Computed properties of Sr3S2Te (P-3m1)

Sr3S2Te was derived from Ba3S2Te (P-3m1) by replacing Ba by Sr.

How was it computed?
VASP relaxed the cell in r2SCAN, with PBE PAW potentials (S, Sr_sv, Te), a 520 eV cutoff, Gaussian smearing of 0.02 eV. That geometry also served for the hybrid HSE06 (VASP).

Computing times, on virtual CPUs of a shared Intel Xeon server
Method | k-points | One run
r2SCAN (VASP) | 6×6×2 | not given
TASK (GPAW) | 6×6×2 | 2 min on 2 CPUs
TASK (GPAW, second run) | 6×6×2 | 93 s on 2 CPUs
HSE06 (VASP) | 4×4×1 | not given
SOGGA11-X (VASP) | 4×4×1 | not given
One run is the wall time to compute the 6-atom cell from scratch, at fixed geometry with those k-points, plus any analysis of its bands, orbitals and charges, which differs between methods.

Spin-orbit coupling is left out of the gap, though the crystal holds Te. The formation energy's elemental references include the S8 molecule. A mobility here is the drift mobility that phonons alone allow, with no impurities, defects or alloy disorder; a Hall mobility can be 0.6 to 2 times that. It is from the Boltzmann equation at the r2SCAN geometry, with bands fitted to a separate HSE06 run and spin–orbit coupling added. The phonons and couplings are PBEsol's, as the program for them takes no meta-GGA. The phonons are adjusted to match the speeds of sound and zone-centre vibrations of r2SCAN (VASP), and PBEsol's permittivity is lowered by a rule tuned to measured ones. In tests with r2SCAN the mobility was 0.7 to 1.2 times the highest measured one for the purest crystals (Si, Ge, GaAs and InP). Across 33 crystals this ratio was typically 1.3, as it was with PBEsol, and between 0.8 and 5 in four cases out of five. A change of under about 10% can be numerical.

Where are the atoms?
The crystal is trigonal (P-3m1). Its primitive cell in extended XYZ format, in Å:
6
Lattice="4.421 0 0 -2.2105 3.8287 0 0 0 10.9057" pbc="T T T"
S 0 2.552 9.204
S 2.211 1.276 1.702
Te 0 0 5.453
Sr 0 0 0
Sr 0 2.552 3.401
Sr 2.211 1.276 7.505

What does the calculation predict?
Band gap (eV): r2SCAN gives 1.96, HSE06 gives 2.37
Formation energy (eV/atom): r2SCAN gives −2.288
Volume per atom (Å³): r2SCAN gives 30.77
Electron mobility at 300 K (mean over directions), in cm²/(V s): r2SCAN gives 54.0

In r2SCAN the gap is indirect; the valence edge is mainly Te p; the conduction edge is mainly Sr d. SOGGA11-X typically makes a semiconductor's gap 1.6 eV too wide. The hybrid SOGGA11-X in the program VASP disagrees on the band gap, giving 3.98 eV. The machine-learned potential PET-OMAD-S+D3(BJ) disagrees on the volume per atom, giving 28.24 Å³.

What is known of its stability?
At 0 K, r2SCAN finds no imaginary vibration at the zone centre.